Ca2Co2BC (Imma)

This crystal was derived from CaFeC (P4/nmm) by replacing Fe by Co, then replacing 50% of the C by B in an ordered pattern.

r2SCAN: meta-GGA DFT (VASP), gave the structure
PBEsol: plane-wave DFT (VASP), relaxed for itself
SevenNet-0: machine-learned potential, relaxed for itself

Computing times, on virtual CPUs of a shared Intel Xeon server
Method | k-points | One run
r2SCAN (VASP) | 7×7×7 | not given
r2SCAN (GPAW) | 7×7×7 | 28 min on 8 CPUs
PBEsol (VASP) | 7×7×7 | not given
OFR2 (VASP) | 7×7×7 | not given
SevenNet-0 | n/a | under 1 s on 1 CPU
One run is the wall time to compute the 12-atom cell from scratch, at fixed geometry with those k-points, plus any analysis of its bands, orbitals and charges, which differs between methods.

The properties listed below are for a state with no moment on Co. The formation energy's elemental references include diamond-cubic C. The density of states is a broadened average over interpolated bands, and can be 20% or more from the value at the Fermi level itself.

The crystal is orthorhombic (Imma). Its primitive cell in extended XYZ format, in Å:
12
Lattice="-3.4471 3.4471 0 -3.4453 -3.4453 0 3.4462 -0.0009 8.2039" pbc="T T T"
B 1.723 0 7.264
B -3.446 -1.722 0.94
C -1.723 0 7.294
C -3.447 1.724 0.91
Ca -5.169 0.001 2.444
Ca -1.723 0 2.369
Ca 0 1.723 5.76
Ca 0 -1.723 5.835
Co -3.424 3.424 0
Co -3.47 0.024 0
Co -5.146 1.701 0
Co -1.747 1.747 0

Method | Formation energy (eV/atom) | Volume per atom (Å³) | Bulk modulus (GPa) | Density of states within 0.4 eV of E_F (states/eV per atom)
r2SCAN | −0.218 | 16.24 | n/a | 0.47
PBEsol | −0.269 | 15.80 | n/a | 0.50
SevenNet-0 | −0.237 | 17.12 | 48 | n/a

It has no band gap in r2SCAN.

At 0 K, SevenNet-0 finds it unstable, with imaginary vibration in a supercell of 48 atoms (down to 56i cm⁻¹). Its r2SCAN energy of mixing from CaCoC and CaCoB in the P4/nmm structure is +7 meV/atom.